Relaxed structures: H2InCl5

In H2InCl5, every Cl atom was replaced by F, Br or I. Each began in the structure of H2InCl5, and the atoms and the lattice relaxed within its symmetry.

H2InCl5 (P1), relaxed in r2SCAN+D3(BJ)+SOC:
8
Lattice="5.1809 -0.0214 0.084 2.5473 6.169 -0.3803 2.5942 0.7494 5.9838" pbc="T T T"
Cl 3.9 4.397 0.264
In 5.132 0.122 0.385
Cl 3.614 0.757 2.009
Cl 6.383 3.419 2.761
H 7.384 3.035 3.486
Cl 8.787 5.992 4.188
Cl 3.714 2.544 5.123
H 7.763 5.616 5.08

H2InF5 (P1), relaxed in rVV10:
8
Lattice="4.0419 -0.7881 -0.3496 1.0863 6.1286 0.5227 1.443 1.36 3.8131" pbc="T T T"
F 2.127 4.045 0.273
F 2.375 -0.011 0.771
In 1.348 6.006 1.177
F 4.594 3.629 1.989
H 5.311 2.883 2.507
F 5.583 6.046 2.882
F 2.04 2.99 3.362
H 4.374 5.592 3.526

H2InBr5 (P1), relaxed in rVV10:
8
Lattice="5.4055 -0.0093 0.0805 2.6742 6.4885 -0.3918 2.7002 0.8047 6.2823" pbc="T T T"
In 5.361 0.11 0.358
Br 4.083 4.514 0.354
Br 3.736 0.903 2.089
Br 6.612 3.668 2.91
H 7.676 3.257 3.826
Br 9.197 6.31 4.246
H 8.1 5.87 5.291
Br 3.97 2.726 5.371

H2InI5 (P1), relaxed in rVV10:
8
Lattice="5.852 -0.0218 0.0985 2.8802 6.9532 -0.453 2.934 0.8243 6.8174" pbc="T T T"
In 5.673 0.135 0.161
I 4.375 4.819 0.421
I 4.141 0.969 2.245
I 7.266 3.969 3.127
H 8.432 3.436 4.194
I 9.952 6.717 4.496
I 4.403 2.916 5.84
H 8.506 6.14 5.997

H2InI5 (P1), relaxed in r2SCAN+D3(BJ)+SOC:
8
Lattice="5.921 -0.0205 0.1264 2.9145 7.0192 -0.4944 2.9984 0.7898 6.9805" pbc="T T T"
In 5.753 0.12 0.206
I 4.425 4.953 0.337
I 4.257 0.924 2.272
I 7.376 3.978 3.241
H 8.499 3.404 4.289
I 10.102 6.752 4.71
I 4.405 2.842 5.988
H 8.675 6.241 6.09
